Computed properties of Mg2HgZn2Te5 (Imm2)

The starting structure is that of ZnTe (F-43m), with 2/5 of the Zn replaced by Mg and 1/5 of the Zn replaced by Hg in one ordered arrangement.

We optimised the atoms and lattice with plane-wave HSE06 in our DFT code, keeping the symmetry. For comparison we relaxed it with r2SCAN (our DFT code).

Computing times, on virtual CPUs of a shared AMD EPYC server
Method | k-points | One run
HSE06 (our DFT code) | 5×5×5 | 50 s on 8 CPUs
r2SCAN (our DFT code) | 5×5×5 | 2.3 min on 1 CPU
r2SCAN+rVV10 (our DFT code) | 5×5×5 | 54 s on 1 CPU
HISS (our DFT code) | 4×4×4 | 55 s on 4 CPUs
One run is the wall time to compute the 10-atom cell from scratch, at fixed geometry with those k-points, plus any analysis of its bands, orbitals and charges, which differs between methods. Semilocal runs correct the energies, forces and stresses of HISS (our DFT code) for a coarse k-mesh, and a single run's time leaves them out.

Spin-orbit coupling is left out of the properties listed below, though the crystal holds Hg and Te.

The crystal is orthorhombic (Imm2). Its primitive cell in JSON:
{"lattice_angstrom": [[-4.4878, 0.0, 0.0], [0.0, 0.0, -6.3795], [2.2439, -11.2061, -3.1897]], "species": ["Mg", "Mg", "Zn", "Zn", "Te", "Te", "Te", "Te", "Te", "Hg"], "fractional": [[0.1997, 0.2991, 0.3994], [0.8003, 0.6985, 0.6006], [0.4014, 0.0984, 0.8028], [0.5986, 0.9012, 0.1972], [0.3039, 0.4371, 0.6077], [0.8987, 0.8695, 0.7974], [0.5, 0.2323, 0.0], [0.1013, 0.6669, 0.2026], [0.6961, 0.0448, 0.3923], [0.0, 0.5024, 0.0]]}

Band gap (eV): HSE06 gives 1.76, r2SCAN gives 1.39
Formation energy (eV/atom): HSE06 gives −0.709, r2SCAN gives −0.676
Volume per atom (Å³): HSE06 gives 32.08, r2SCAN gives 31.92

In HSE06 the gap is nearly direct. Local-orbital LDA in the program GPAW disagrees on the band gap, giving 0.72 eV. SOGGA typically makes a semiconductor's gap 1.2 eV too narrow. SOGGA in the program VASP disagrees on the band gap, giving 0.85 eV.

At 0 K, PBEsol in our DFT code finds no imaginary vibration at the zone centre.